Relaxed structures: Ru5Ni3

Films of Ru5Ni3 with (11-20) faces were cut to different thicknesses. Each has the bulk's composition, and bare surfaces. The in-plane lattice was held at the bulk's, and all atoms relaxed.

Ru5Ni3 (P3m1), relaxed in r2SCAN:
{"group": "P3m1", "cell": {"a": 2.665, "c": 16.335}, "sites": [["Ni", "1a", 0, 0, 0.1927], ["Ni", "1a", 0, 0, 0.6849], ["Ni", "1c", "2/3", "1/3", 0.3099], ["Ru", "1a", 0, 0, 0.4328], ["Ru", "1a", 0, 0, 0.9399], ["Ru", "1c", "2/3", "1/3", 0.069], ["Ru", "1c", "2/3", "1/3", 0.5597], ["Ru", "1c", "2/3", "1/3", 0.811]]}

The (11-20) surface of Ru5Ni3 (P3m1), 4.0 Å film, spin-polarized, relaxed in PBEsol:
24
Lattice="16.3155 0 0 0 4.593 0 0 0 15.6518" pbc="T T F"
Ru 1.006 2.323 6.579
Ru 9.229 2.373 6.609
Ru 3.093 3.723 6.61
Ru 15.218 3.725 6.613
Ru 7.142 3.78 6.601
Ni 5.125 2.45 6.682
Ni 13.196 2.375 6.694
Ni 11.253 3.735 6.693
Ru 0.986 0.051 7.826
Ru 9.204 0.071 7.826
Ni 13.186 0.104 7.826
Ni 5.129 0.173 7.826
Ru 3.071 1.422 7.826
Ni 11.258 1.412 7.826
Ru 15.24 1.427 7.826
Ru 7.187 1.489 7.826
Ni 5.125 2.45 8.97
Ru 9.229 2.373 9.043
Ni 13.196 2.375 8.958
Ru 3.093 3.723 9.042
Ni 11.253 3.735 8.959
Ru 15.218 3.725 9.039
Ru 1.006 2.323 9.072
Ru 7.142 3.78 9.051

The (11-20) surface of Ru5Ni3 (P3m1), 4.0 Å film, spin-polarized, relaxed in r2SCAN (doubtful):
24
Lattice="16.3343 0 0 0 4.6161 0 0 0 15.6518" pbc="T T F"
Ru 0.997 2.299 6.56
Ru 9.242 2.385 6.599
Ru 3.106 3.766 6.606
Ru 7.146 3.804 6.602
Ru 15.228 3.761 6.603
Ni 5.125 2.392 6.685
Ni 13.198 2.365 6.695
Ni 11.298 3.804 6.695
Ru 0.993 0.032 7.826
Ru 9.232 0.075 7.826
Ni 13.204 0.129 7.826
Ni 5.126 0.167 7.826
Ni 11.271 1.443 7.826
Ru 15.271 1.449 7.826
Ru 3.048 1.456 7.826
Ru 7.186 1.489 7.826
Ni 5.125 2.392 8.966
Ni 13.198 2.365 8.957
Ru 3.106 3.766 9.046
Ru 7.146 3.804 9.049
Ni 11.298 3.804 8.956
Ru 15.228 3.761 9.049
Ru 0.997 2.299 9.091
Ru 9.242 2.385 9.053

The (11-20) surface of Ru5Ni3 (P3m1), 5.3 Å film, spin-polarized, relaxed in PBEsol:
32
Lattice="16.3155 0 0 0 4.593 0 0 0 16.9777" pbc="T T F"
Ru 1.005 2.293 6.564
Ru 9.2 2.326 6.592
Ru 3.073 3.771 6.586
Ru 7.189 3.796 6.589
Ru 15.227 3.751 6.597
Ni 5.121 2.435 6.773
Ni 13.21 2.377 6.788
Ni 11.231 3.728 6.775
Ru 0.992 0.019 7.813
Ru 9.225 0.038 7.829
Ni 5.133 0.117 7.804
Ni 13.184 0.067 7.808
Ru 3.074 1.475 7.835
Ru 7.171 1.502 7.822
Ni 11.252 1.457 7.818
Ru 15.237 1.468 7.826
Ru 9.225 2.334 9.148
Ru 3.074 3.772 9.142
Ru 0.992 2.315 9.164
Ni 5.133 2.414 9.174
Ni 13.184 2.363 9.17
Ru 7.171 3.798 9.155
Ni 11.252 3.754 9.16
Ru 15.237 3.765 9.152
Ni 5.121 0.138 10.205
Ni 13.21 0.081 10.189
Ni 11.231 1.432 10.202
Ru 9.2 0.029 10.386
Ru 3.073 1.475 10.392
Ru 7.189 1.5 10.388
Ru 15.227 1.454 10.381
Ru 1.005 4.589 10.414

The (11-20) surface of Ru5Ni3 (P3m1), 5.3 Å film, spin-polarized, relaxed in r2SCAN (doubtful):
32
Lattice="16.3343 0 0 0 4.6161 0 0 0 16.9777" pbc="T T F"
Ru 1.007 2.259 6.531
Ru 7.172 3.833 6.544
Ru 9.205 2.363 6.552
Ru 3.105 3.791 6.569
Ru 15.232 3.798 6.556
Ni 5.137 2.408 6.746
Ni 13.201 2.382 6.788
Ni 11.271 3.764 6.776
Ru 9.211 0.033 7.826
Ni 5.125 0.088 7.802
Ni 13.216 0.074 7.818
Ru 3.079 1.498 7.799
Ru 7.17 1.536 7.84
Ni 11.263 1.463 7.831
Ru 15.274 1.491 7.818
Ru 1.005 4.609 7.792
Ru 7.17 3.844 9.137
Ni 11.263 3.771 9.146
Ru 1.005 2.301 9.186
Ru 9.211 2.341 9.152
Ni 5.125 2.396 9.176
Ni 13.216 2.382 9.16
Ru 3.079 3.806 9.178
Ru 15.274 3.8 9.16
Ni 5.137 0.1 10.231
Ni 13.201 0.074 10.189
Ni 11.271 1.456 10.202
Ru 9.205 0.055 10.425
Ru 3.105 1.482 10.409
Ru 7.172 1.525 10.434
Ru 15.232 1.49 10.422
Ru 1.007 4.568 10.447

The (11-20) surface of Ru5Ni3 (P3m1), 6.6 Å film, relaxed in PBEsol:
40
Lattice="16.3155 0 0 0 4.593 0 0 0 18.3035" pbc="T T F"
Ru 0.992 2.251 6.527
Ru 9.232 2.328 6.595
Ru 3.082 3.776 6.585
Ru 7.165 3.815 6.587
Ru 15.217 3.761 6.6
Ni 5.129 2.446 6.781
Ni 13.196 2.375 6.812
Ni 11.246 3.734 6.809
Ru 9.219 0.033 7.807
Ru 3.053 1.48 7.795
Ru 7.177 1.521 7.801
Ru 15.241 1.458 7.797
Ru 0.997 4.584 7.796
Ni 5.125 0.136 7.864
Ni 13.2 0.061 7.878
Ni 11.254 1.447 7.887
Ru 0.987 2.268 9.152
Ru 9.223 2.294 9.152
Ni 13.209 2.328 9.152
Ni 5.125 2.356 9.152
Ru 3.065 3.821 9.152
Ru 7.169 3.848 9.152
Ni 11.238 3.785 9.152
Ru 15.246 3.811 9.152
Ni 5.125 0.136 10.439
Ni 13.2 0.061 10.425
Ni 11.254 1.447 10.417
Ru 9.219 0.033 10.496
Ru 3.053 1.48 10.508
Ru 7.177 1.521 10.502
Ru 15.241 1.458 10.506
Ru 0.997 4.584 10.508
Ni 5.129 2.446 11.522
Ni 13.196 2.375 11.491
Ni 11.246 3.734 11.494
Ru 9.232 2.328 11.708
Ru 3.082 3.776 11.719
Ru 7.165 3.815 11.717
Ru 15.217 3.761 11.703
Ru 0.992 2.251 11.777

The (11-20) surface of Ru5Ni3 (P3m1), 6.6 Å film, relaxed in r2SCAN:
40
Lattice="16.3343 0 0 0 4.6161 0 0 0 18.3035" pbc="T T F"
Ru 0.994 2.26 6.511
Ru 9.24 2.345 6.583
Ru 3.087 3.788 6.571
Ru 7.173 3.83 6.574
Ru 15.235 3.771 6.588
Ni 13.205 2.391 6.822
Ni 5.135 2.47 6.783
Ni 11.264 3.747 6.817
Ru 9.231 0.038 7.8
Ru 3.056 1.481 7.782
Ru 7.185 1.526 7.792
Ru 15.259 1.458 7.785
Ru 0.999 4.608 7.789
Ni 5.131 0.147 7.863
Ni 13.215 0.068 7.876
Ni 11.267 1.448 7.885
Ru 0.987 2.277 9.152
Ru 9.236 2.304 9.152
Ni 13.224 2.346 9.152
Ni 5.13 2.378 9.152
Ru 3.066 3.84 9.152
Ni 11.25 3.798 9.152
Ru 15.264 3.832 9.152
Ru 7.177 3.87 9.152
Ni 5.131 0.147 10.441
Ni 13.215 0.068 10.428
Ni 11.267 1.448 10.419
Ru 9.231 0.038 10.503
Ru 3.056 1.481 10.521
Ru 7.185 1.526 10.512
Ru 15.259 1.458 10.518
Ru 0.999 4.608 10.515
Ni 13.205 2.391 11.482
Ni 5.135 2.47 11.52
Ni 11.264 3.747 11.487
Ru 9.24 2.345 11.721
Ru 3.087 3.788 11.732
Ru 7.173 3.83 11.73
Ru 15.235 3.771 11.715
Ru 0.994 2.26 11.792
